Computed properties of GaBP2 (Pmc21)

The starting structure is that of BP (P6_3mc), with 1/2 of the B replaced by Ga in one ordered arrangement.

Structure relaxed by PBEsol in a DFT program. Also run on that structure: the hybrid PBEsol0. Relaxed separately: the machine-learned potential PET-MAD-S 1.6 and r2SCAN.

Computing times, on virtual CPUs of a shared Intel Xeon (Granite Rapids) server
Method | k-points | One run
PBEsol | 8×4×5 | 58 s on 1 CPU
r2SCAN | 8×4×5 | 58 s on 1 CPU
PBEsol0 | 4×3×3 | 1.9 min on 1 CPU
PET-MAD-S 1.6 | n/a | under 1 s on 1 CPU
One run is the wall time to compute the 8-atom cell from scratch, at fixed geometry with those k-points, plus any analysis of its bands, orbitals and charges, which differs between methods.

The formation energy's elemental references include orthorhombic P.

Orthorhombic, Pmc21 (No. 26), with a = 3.453 Å, b = 6.156 Å, c = 5.798 Å
B 2a (0, 0.650, 0.500)
P 2b (1/2, 0.200, 0.098), 2a (0, 0.636, 0.154)
Ga 2b (1/2, 0.168, 0.498)

Ga has 4 P at 2.29 to 2.34 Å; B has 4 P at 1.97 to 2.04 Å.

Property | PBEsol | PBEsol0 | PET-MAD-S 1.6 | r2SCAN
Band gap (eV) | 0.10 | 1.44 | n/a | 0.50
Formation energy (eV/atom) | −0.256 | n/a | −0.322 | −0.318
Volume per atom (Å³) | 15.41 | n/a | 15.56 | 15.61
Bulk modulus (GPa) | 117 | n/a | 115 | 118
Harmonic-mean electron mass (m_e) | n/a | n/a | n/a | 0.312
Harmonic-mean hole mass (m_e) | n/a | n/a | n/a | 0.32
Shear modulus (GPa) | 85 | n/a | 86 | 93

At 0 K, PBEsol finds no imaginary vibration at the zone centre.